Relaxed structures: Mg3Zn8Sn

One point defect at a time was put into Mg3Zn8Sn: Zn vacancy (site 2 of 4); Mg-on-Zn antisite (site 2 of 4); H interstitial. The perfect cell has 36 atoms. Its lattice was held, and the atoms relaxed.

Mg3Zn8Sn (P3m1), relaxed in r2SCAN:
{"group": "P3m1", "cell": {"a": 5.169, "c": 8.651}, "sites": [["Mg", "1a", 0, 0, 0.0075], ["Mg", "1a", 0, 0, 0.3701], ["Mg", "1b", "1/3", "2/3", 0.4965], ["Sn", "1b", "1/3", "2/3", 0.8722], ["Zn", "1c", "2/3", "1/3", 0.4402], ["Zn", "1c", "2/3", "1/3", 0.9403], ["Zn", "3d", 0.0032, 0.5016, 0.1929], ["Zn", "3d", 0.3274, 0.1637, 0.6804]]}

Mg3Zn8Sn (P3m1), relaxed in PBEsol:
{"group": "P3m1", "cell": {"a": 5.149, "c": 8.641}, "sites": [["Mg", "1a", 0, 0, 0.6294], ["Mg", "1a", 0, 0, 0.9924], ["Mg", "1b", "1/3", "2/3", 0.5027], ["Sn", "1b", "1/3", "2/3", 0.1271], ["Zn", "1c", "2/3", "1/3", 0.0602], ["Zn", "1c", "2/3", "1/3", 0.5606], ["Zn", "3d", 0.0035, 0.5017, 0.8073], ["Zn", "3d", 0.3276, 0.1638, 0.3197]]}

Mg3Zn8Sn (P3m1), relaxed in r2SCAN+D3(BJ)-ATM:
{"group": "P3m1", "cell": {"a": 5.148, "c": 8.58}, "sites": [["Mg", "1a", 0, 0, 0.0069], ["Mg", "1a", 0, 0, 0.3703], ["Mg", "1b", "1/3", "2/3", 0.4962], ["Sn", "1b", "1/3", "2/3", 0.8725], ["Zn", "1c", "2/3", "1/3", 0.4403], ["Zn", "1c", "2/3", "1/3", 0.9402], ["Zn", "3d", 0.0034, 0.5017, 0.1927], ["Zn", "3d", 0.3272, 0.1636, 0.6806]]}

A neutral Zn vacancy (site 2 of 4) in Mg3Zn8Sn (P3m1), 36-atom cell, relaxed in r2SCAN:
{"group": "P31m", "cell": {"a": 8.953, "c": 8.651}, "sites": [["Mg", "3c", 0, 0.3328, 0.6304], ["Mg", "3c", 0, 0.3394, 0.9923], ["Mg", "3c", 0, 0.6683, 0.5058], ["Sn", "3c", 0, 0.6787, 0.1266], ["Zn", "1a", 0, 0, 0.5628], ["Zn", "2b", "1/3", "2/3", 0.0565], ["Zn", "2b", "1/3", "2/3", 0.5574], ["Zn", "3c", 0, 0.17, 0.3226], ["Zn", "3c", 0, 0.8345, 0.8183], ["Zn", "6d", 0.1616, 0.5008, 0.3163], ["Zn", "6d", 0.1657, 0.6692, 0.8041]]}

A neutral Zn vacancy (site 2 of 4) in Mg3Zn8Sn (P3m1), 36-atom cell, relaxed in PBEsol:
{"group": "P31m", "cell": {"a": 8.918, "c": 8.641}, "sites": [["Mg", "3c", 0, 0.3326, 0.6298], ["Mg", "3c", 0, 0.3388, 0.9926], ["Mg", "3c", 0, 0.6681, 0.5048], ["Sn", "3c", 0, 0.6789, 0.1263], ["Zn", "1a", 0, 0, 0.5638], ["Zn", "2b", "1/3", "2/3", 0.057], ["Zn", "2b", "1/3", "2/3", 0.5582], ["Zn", "3c", 0, 0.1696, 0.3217], ["Zn", "3c", 0, 0.8344, 0.8188], ["Zn", "6d", 0.1619, 0.5005, 0.3164], ["Zn", "6d", 0.1655, 0.6689, 0.8044]]}

A neutral Zn vacancy (site 2 of 4) in Mg3Zn8Sn (P3m1), 36-atom cell, relaxed in r2SCAN+D3(BJ)-ATM:
{"group": "P31m", "cell": {"a": 8.916, "c": 8.58}, "sites": [["Mg", "3c", 0, 0.3328, 0.6302], ["Mg", "3c", 0, 0.3392, 0.9929], ["Mg", "3c", 0, 0.6684, 0.506], ["Sn", "3c", 0, 0.6788, 0.1262], ["Zn", "1a", 0, 0, 0.5628], ["Zn", "2b", "1/3", "2/3", 0.0566], ["Zn", "2b", "1/3", "2/3", 0.5575], ["Zn", "3c", 0, 0.1699, 0.3216], ["Zn", "3c", 0, 0.8346, 0.8189], ["Zn", "6d", 0.1616, 0.5007, 0.3162], ["Zn", "6d", 0.1656, 0.6692, 0.8043]]}

A neutral Mg-on-Zn antisite (site 2 of 4) in Mg3Zn8Sn (P3m1), 36-atom cell, relaxed in r2SCAN:
{"group": "P31m", "cell": {"a": 8.953, "c": 8.651}, "sites": [["Mg", "1a", 0, 0, 0.0662], ["Mg", "3c", 0, 0.3339, 0.6295], ["Mg", "3c", 0, 0.3405, 0.9896], ["Mg", "3c", 0, 0.6667, 0.5044], ["Sn", "3c", 0, 0.6675, 0.1273], ["Zn", "1a", 0, 0, 0.5627], ["Zn", "2b", "1/3", "2/3", 0.0578], ["Zn", "2b", "1/3", "2/3", 0.5588], ["Zn", "3c", 0, 0.1732, 0.331], ["Zn", "3c", 0, 0.8306, 0.8042], ["Zn", "6d", 0.1629, 0.4995, 0.3183], ["Zn", "6d", 0.1649, 0.6663, 0.8051]]}

A neutral Mg-on-Zn antisite (site 2 of 4) in Mg3Zn8Sn (P3m1), 36-atom cell, relaxed in PBEsol:
{"group": "P31m", "cell": {"a": 8.918, "c": 8.641}, "sites": [["Mg", "1a", 0, 0, 0.0664], ["Mg", "3c", 0, 0.3339, 0.6291], ["Mg", "3c", 0, 0.3403, 0.9894], ["Mg", "3c", 0, 0.6664, 0.5035], ["Sn", "3c", 0, 0.6667, 0.127], ["Zn", "1a", 0, 0, 0.564], ["Zn", "2b", "1/3", "2/3", 0.0583], ["Zn", "2b", "1/3", "2/3", 0.5594], ["Zn", "3c", 0, 0.1727, 0.3314], ["Zn", "3c", 0, 0.8304, 0.8043], ["Zn", "6d", 0.1632, 0.4991, 0.3182], ["Zn", "6d", 0.1648, 0.6662, 0.8053]]}

A neutral Mg-on-Zn antisite (site 2 of 4) in Mg3Zn8Sn (P3m1), 36-atom cell, relaxed in r2SCAN+D3(BJ)-ATM:
{"group": "P31m", "cell": {"a": 8.916, "c": 8.58}, "sites": [["Mg", "1a", 0, 0, 0.066], ["Mg", "3c", 0, 0.334, 0.6294], ["Mg", "3c", 0, 0.3403, 0.9904], ["Mg", "3c", 0, 0.6667, 0.5045], ["Sn", "3c", 0, 0.6678, 0.127], ["Zn", "1a", 0, 0, 0.5623], ["Zn", "2b", "1/3", "2/3", 0.058], ["Zn", "2b", "1/3", "2/3", 0.5588], ["Zn", "3c", 0, 0.1734, 0.3304], ["Zn", "3c", 0, 0.8305, 0.8043], ["Zn", "6d", 0.1628, 0.4997, 0.3181], ["Zn", "6d", 0.1649, 0.6663, 0.8053]]}

A neutral H interstitial in Mg3Zn8Sn (P3m1), 36-atom cell, relaxed in r2SCAN:
37
Lattice="0 0 8.6507 0 8.9529 0 -7.7534 4.4764 0" pbc="T T T"
Mg -2.59 4.48 0.053
Mg -5.17 8.958 0.096
Mg -0.005 8.951 0.096
Zn -1.278 2.245 1.714
Zn -3.878 2.251 1.693
Zn -5.151 4.459 1.672
Zn -6.459 6.714 1.674
Zn -3.853 6.708 1.672
Zn -1.304 6.709 1.693
Zn -7.753 8.937 1.714
Zn -2.581 8.925 1.675
Zn -6.435 11.202 1.675
Mg -2.574 4.47 3.197
Mg -5.164 8.954 3.217
Mg -7.752 13.425 3.217
Zn -5.138 5.951 3.813
Zn -2.612 10.39 3.819
Zn -7.72 10.496 3.819
Mg -5.16 2.999 4.316
Mg -7.66 7.407 4.256
Mg -2.593 7.446 4.316
H -1.478 3.838 4.894
Zn -1.272 0.747 5.896
Zn -6.502 5.217 5.883
Zn -3.901 5.236 5.945
Zn -5.185 7.499 5.883
Zn -6.451 9.681 5.896
Zn -3.905 9.679 5.899
Zn -7.75 11.971 5.899
Zn -2.692 3.009 5.971
Zn -1.367 5.304 5.971
Sn -7.705 7.433 7.607
Sn -2.586 7.545 7.581
Sn -5.242 11.896 7.581
Zn -5.168 5.968 8.147
Zn -2.574 1.522 8.166
Zn -0.02 5.945 8.166

A neutral H interstitial in Mg3Zn8Sn (P3m1), 36-atom cell, relaxed in PBEsol:
37
Lattice="0 0 8.641 0 8.9183 0 -7.7235 4.4591 0" pbc="T T T"
Mg -2.58 4.462 0.057
Mg -5.154 8.924 0.093
Mg -0.007 8.92 0.093
Zn -3.866 2.242 1.691
Zn -1.271 2.237 1.705
Zn -5.137 4.441 1.668
Zn -6.437 6.689 1.672
Zn -3.84 6.687 1.668
Zn -1.3 6.686 1.691
Zn -7.721 8.901 1.705
Zn -2.571 8.892 1.677
Zn -6.412 11.158 1.677
Mg -2.568 4.456 3.188
Mg -5.141 8.922 3.215
Mg -7.722 13.369 3.215
Zn -5.115 5.926 3.803
Zn -7.697 10.445 3.812
Zn -2.596 10.362 3.812
Mg -5.139 2.986 4.319
Mg -7.621 7.373 4.256
Mg -2.581 7.417 4.319
H -1.485 3.83 4.883
Zn -1.267 0.744 5.892
Zn -6.474 5.196 5.88
Zn -3.883 5.214 5.935
Zn -5.162 7.468 5.88
Zn -6.426 9.643 5.892
Zn -3.887 9.638 5.893
Zn -7.716 11.925 5.893
Zn -2.678 2.991 5.976
Zn -1.355 5.283 5.976
Sn -7.69 7.413 7.581
Sn -2.58 7.5 7.574
Sn -5.21 11.862 7.574
Zn -5.155 5.949 8.135
Zn -2.568 1.505 8.157
Zn -0.013 5.93 8.157

A neutral H interstitial in Mg3Zn8Sn (P3m1), 36-atom cell, relaxed in r2SCAN+D3(BJ)-ATM:
37
Lattice="0 0 8.5803 0 8.9161 0 -7.7216 4.4581 0" pbc="T T T"
Mg -2.579 4.461 0.051
Mg -5.149 8.921 0.09
Mg -0.005 8.914 0.09
Zn -3.864 2.242 1.679
Zn -1.273 2.237 1.698
Zn -5.132 4.44 1.658
Zn 0 4.442 1.698
Zn -6.434 6.687 1.659
Zn -3.837 6.682 1.658
Zn -1.299 6.683 1.679
Zn -2.57 8.889 1.662
Zn -6.409 11.156 1.662
Mg -2.566 4.454 3.173
Mg -5.143 8.918 3.194
Mg 0 8.911 3.194
Zn -5.117 5.927 3.783
Zn -2.6 10.351 3.789
Zn -7.69 10.451 3.789
Mg -7.626 7.375 4.219
Mg -5.14 2.986 4.278
Mg -2.582 7.416 4.278
H -1.471 3.821 4.848
Zn -6.474 5.195 5.839
Zn -5.162 7.468 5.839
Zn -1.265 0.743 5.85
Zn -2.68 2.996 5.922
Zn -3.882 5.213 5.896
Zn -1.361 5.281 5.922
Zn -6.424 9.64 5.85
Zn -3.89 9.639 5.856
Zn -7.719 11.923 5.856
Sn -7.677 7.404 7.544
Sn -2.576 7.508 7.523
Sn -5.216 11.851 7.523
Zn -2.564 1.513 8.098
Zn -5.149 5.945 8.08
Zn -0.019 5.922 8.098
